Trigonal La2Cu from first principles

La2Cu was modelled from La2Rh (R-3m) by replacing Rh by Cu.

The geometry is from r2SCAN (our DFT code, 500 eV cutoff) under symmetry constraints. Values from PBEsol (our DFT code) follow a separate relaxation.

Computing times, on virtual CPUs of a shared AMD EPYC server
Method | k-points | One run
r2SCAN (our DFT code) | 10×10×10 | 31 s on 1 CPU
PBEsol (our DFT code) | 10×10×10 | 23 s on 1 CPU
revTPSS (VASP) | 10×10×10 | not given
HSE06 (our DFT code) | 8×8×8 | 35 s on 4 CPUs
HSEsol (our DFT code) | 8×8×8 | 36 s on 4 CPUs
One run is the wall time to compute the 3-atom cell from scratch, at fixed geometry with those k-points, plus any analysis of its bands, orbitals and charges, which differs between methods.

A machine-learned potential finds that this structure, once disturbed, distorts and gains at least 130 meV per atom. The plasma energy is the unscreened one, from the bands' slopes on the Fermi surface, which was sampled on a fine grid of its own, and not on the k-mesh. It is not the plasmon's energy, which is shifted by transitions between bands. Among metals that have been measured, Drude fits to optical data mostly come within 10% of such values for simple and noble metals. They are up to about 40% lower for transition metals and their compounds, and lower still for strongly correlated ones. The mean over directions is a root mean square. The product ρλ of resistivity and mean free path follows from the Fermi surface alone, which was sampled on a fine grid of its own, and not on the k-mesh. It assumes one mean free path λ for all electrons, and gives neither ρ nor λ by itself. The smaller it is, the less resistivity a thin film's or wire's surfaces add. As a guide to real films it is rough: among metals that have been measured, fits to resistivity against thickness match it for some, and are larger for most, at times tenfold. The mean over directions is a harmonic one, and can be far from the value in any one direction: here the values in the basal plane and along c differ by a factor of up to 1.5.

Method | Formation energy (eV/atom) | Volume per atom (Å³) | Drude plasma energy (mean over directions), in eV | Resistivity times mean free path, ρλ (mean over directions), in 10⁻¹⁶ Ω m²
r2SCAN | 0.067 | 29.25 | 4.14 | 11.3
PBEsol | 0.103 | 27.22 | 4.18 | 11.4

It has no band gap in r2SCAN, and the states at the Fermi level are mainly La d. It has none in HSE06 or HSEsol either. VdW-DF3-opt2 in the program Quantum ESPRESSO has no result, as it relaxes the crystal to another structure.

At 0 K, PBEsol finds it unstable against strain. In r2SCAN it is unstable against its elements.

The crystal is trigonal (R-3m). Its primitive cell in JSON:
{"lattice_angstrom": [[-2.2615, 3.9171, 0.0], [2.2615, 3.9171, 0.0], [-2.2615, -1.3057, -4.9533]], "species": ["Cu", "La", "La"], "fractional": [[0.0, 0.0, 0.0], [0.2366, 0.5267, 0.2901], [0.7634, 0.4733, 0.7099]]}